Computed properties of Sn2As2O7 (P21/c)

This crystal was modelled from Sn2P2O7 (P21/c) by replacing P by As.

How was it computed?
The geometry is from PBEsol (VASP, 520 eV cutoff) under symmetry constraints. Single-point runs followed with the hybrid HSE06@PBE (GPAW) and mBJ (VASP). Values from the machine-learned potential MACE-MPA-0 follow a separate relaxation.

Computing times, on virtual CPUs of a shared server
Method | k-points | One run
PBEsol (VASP) | 5×2×4 | not given
mBJ (VASP) | 5×2×4 | not given
HSE06@PBE (GPAW) | 3×1×2 | 2.5 min on 6 CPUs
MACE-MPA-0 | n/a | 1 s on 1 CPU
One run is the wall time to compute the 22-atom cell from scratch, at fixed geometry with those k-points, plus any analysis of its bands, orbitals and charges, which differs between methods.

A machine-learned potential finds that this structure, once disturbed, distorts and gains at least 21 meV per atom. In PBEsol, the conduction edge lies off the points of symmetry and was only roughly located, which at times puts the electron mass 10% or more off. In PBEsol, the valence edge lies off the points of symmetry and was only roughly located, which at times puts the hole mass 10% or more off.

Where are the atoms?
Monoclinic, P21/c (No. 14), with a = 5.364 Å, b = 10.100 Å, c = 7.454 Å, β = 114.5°
O 4e (0.476, 0.1427, 0.060), 4e (0.119, 0.4516, 0.179), 4e (0.046, 0.7486, 0.169), 2a (0, 0, 0)
As 4e (0.151, 0.3861, 0.399)
Sn 4e (0.314, 0.6221, 0.106)

Sn has 4 O at 2.12 to 2.52 Å; As has 4 O at 1.68 to 1.75 Å.

What is known of its stability?
At 0 K, MACE-MPA-0 finds it unstable, with imaginary vibration at the zone centre (down to 104i cm⁻¹).

What does the calculation predict?
Band gap (eV): PBEsol gives 2.10, HSE06@PBE gives 3.26, mBJ gives 3.05
Formation energy (eV/atom): PBEsol gives −1.274, MACE-MPA-0 gives −1.407
Volume per atom (Å³): PBEsol gives 16.71, MACE-MPA-0 gives 17.72
Bulk modulus (GPa): MACE-MPA-0 gives 19
Harmonic-mean electron mass (m_e): PBEsol gives 1.172
Harmonic-mean hole mass (m_e): PBEsol gives 1.72

In PBEsol the gap is nearly direct; the valence edge is mainly O p and Sn s; the conduction edge is mainly O p and As s.